Relaxed structures: Pt2Si

The amount of Al in Pt2Si was varied, by putting it in place of one Pt atom (11-fold site) in cells of 27, 18 and 9 atoms. In each cell the atoms and the lattice relaxed.

Al substituting for Pt (11-fold site) in Pt2Si (P-62m), 5.56% Al, relaxed in PBEsol:
27
Lattice="6.5854 0 3.4887 -3.2883 5.6602 3.4817 -3.2883 -5.6602 3.4817" pbc="T T T"
Si -0.03 0 0.064
Si -0.186 0 3.45
Al 2.542 0 3.429
Pt -1.27 -2.143 3.482
Pt -1.27 2.143 3.482
Si 0.069 -3.672 4.995
Si 0.069 3.672 4.995
Pt 0.989 -1.465 5.107
Pt 4.531 0 5.114
Pt 0.989 1.465 5.107
Si -3.296 -1.935 5.217
Si -3.296 1.935 5.217
Pt -2.298 -4.146 5.327
Pt -1.921 0 5.258
Pt -2.298 4.146 5.327
Si 3.291 -2.01 5.394
Si 3.291 2.01 5.394
Pt 2.053 -3.483 7.001
Pt -1.136 -2.157 6.967
Pt -4.056 0 7.027
Si 0.011 0 6.952
Pt 2.5 0 6.964
Pt -1.136 2.157 6.967
Pt 2.053 3.483 7.001
Pt 0.943 -1.501 8.749
Pt 0.943 1.501 8.749
Pt -1.953 0 8.825

Al substituting for Pt (11-fold site) in Pt2Si (P-62m), 5.56% Al, relaxed in HSE06:
27
Lattice="6.5647 0 3.5173 -3.2798 5.6449 3.5138 -3.2798 -5.6449 3.5138" pbc="T T T"
Si -0.027 0 0.064
Pt -1.269 -2.142 3.509
Si -0.188 0 3.478
Al 2.529 0 3.455
Pt -1.269 2.142 3.509
Si 0.066 -3.663 5.037
Si 0.066 3.663 5.037
Pt 4.507 0 5.141
Pt 0.974 -1.458 5.155
Pt 0.974 1.458 5.155
Si -3.287 -1.918 5.265
Pt -1.893 0 5.305
Si -3.287 1.918 5.265
Pt -2.299 -4.138 5.371
Si 3.275 -2.01 5.431
Si 3.275 2.01 5.431
Pt -2.299 4.138 5.371
Pt -1.141 -2.157 7.036
Si 0.017 0 7.019
Pt 2.501 0 7.025
Pt -1.141 2.157 7.036
Pt 2.053 -3.456 7.065
Pt -4.027 0 7.091
Pt 2.053 3.456 7.065
Pt 0.931 -1.488 8.831
Pt 0.931 1.488 8.831
Pt -1.952 0 8.924

Al substituting for Pt (11-fold site) in Pt2Si (P-62m), 8.33% Al, relaxed in PBEsol:
{"group": "Amm2", "cell": {"a": 6.604, "b": 11.241, "c": 7.014}, "sites": [["Al", "2a", 0, 0, 0.3674], ["Pt", "2b", 0.5, 0, 0.3937], ["Pt", "4c", 0.2158, 0, 0.6751], ["Pt", "4d", 0, 0.2055, 0.8502], ["Pt", "4e", 0.5, 0.1817, 0.8103], ["Pt", "8f", 0.2474, 0.1286, 0.153], ["Si", "2a", 0, 0, 0.9686], ["Si", "2b", 0.5, 0, 0.9887], ["Si", "8f", 0.2734, 0.1787, 0.4996]]}

Al substituting for Pt (11-fold site) in Pt2Si (P-62m), 8.33% Al, relaxed in HSE06:
{"group": "Amm2", "cell": {"a": 6.63, "b": 11.236, "c": 7.011}, "sites": [["Al", "2b", 0.5, 0, 0.3661], ["Pt", "2a", 0, 0, 0.3933], ["Pt", "4c", 0.2835, 0, 0.6734], ["Pt", "4d", 0, 0.1829, 0.8148], ["Pt", "4e", 0.5, 0.2055, 0.8492], ["Pt", "8f", 0.2529, 0.1286, 0.1521], ["Si", "2a", 0, 0, 0.9905], ["Si", "2b", 0.5, 0, 0.9672], ["Si", "8f", 0.2285, 0.1786, 0.4998]]}

Al substituting for Pt (11-fold site) in Pt2Si (P-62m), 16.7% Al, relaxed in PBEsol:
9
Lattice="0.0034 0 3.312 7.0519 0 0.007 -3.526 5.6057 -0.0035" pbc="T T T"
Al 2.673 0 0.003
Si 6.837 0 0.009
Pt -1.242 2.188 -0.001
Pt 2.284 3.418 0.002
Pt 4.671 0 1.66
Pt 1.154 1.368 1.658
Si 3.58 2.103 1.657
Si 0.054 3.503 1.654
Pt -2.372 4.238 1.654
